Relaxed structures: Nb2Se2STe

A uniaxial stress strained a sheet of Nb2Se2STe in its plane, at right angles to a shortest lattice vector. Positive strain is tensile. The atoms and the rest of the lattice relaxed, so that the only stress is the imposed one.

A sheet of Nb2Se2STe, -1% uniaxial strain in its plane, at right angles to a shortest lattice vector, relaxed in PBEsol (GPAW):
6
Lattice="0 3.4381 0 -5.924 0 0 0 0 16.5648" pbc="T T F"
Se -3.469 0.86 6.542
S -0.466 2.579 6.64
Nb -5.524 0.86 8.144
Nb -2.387 2.579 8.12
Se -0.501 2.579 9.876
Te -3.469 0.86 10.037

A sheet of Nb2Se2STe, +1% uniaxial strain in its plane, at right angles to a shortest lattice vector, relaxed in PBEsol (GPAW):
6
Lattice="0 3.4125 0 -6.0437 0 0 0 0 16.5648" pbc="T T F"
Se -3.548 0.853 6.557
S -0.48 2.559 6.641
Nb -5.635 0.853 8.148
Nb -2.414 2.559 8.114
Se -0.515 2.559 9.874
Te -3.543 0.853 10.025

A sheet of Nb2Se2STe, +2% uniaxial strain in its plane, at right angles to a shortest lattice vector, relaxed in PBEsol (GPAW):
6
Lattice="0 3.3962 0 -6.1035 0 0 0 0 16.5648" pbc="T T F"
Se -3.587 0.849 6.562
S -0.488 2.547 6.64
Nb -5.689 0.849 8.149
Nb -2.428 2.547 8.11
Se -0.522 2.547 9.873
Te -3.581 0.849 10.024

A sheet of Nb2Se2STe, +2% uniaxial strain in its plane, at right angles to a shortest lattice vector, other dimensions held, relaxed in PBEsol (GPAW):
6
Lattice="0 3.4264 0 -6.1035 0 0 0 0 16.5648" pbc="T T F"
Se -3.588 0.857 6.57
S -0.483 2.57 6.646
Nb -5.694 0.857 8.149
Nb -2.431 2.57 8.111
Se -0.522 2.57 9.871
Te -3.576 0.857 10.011
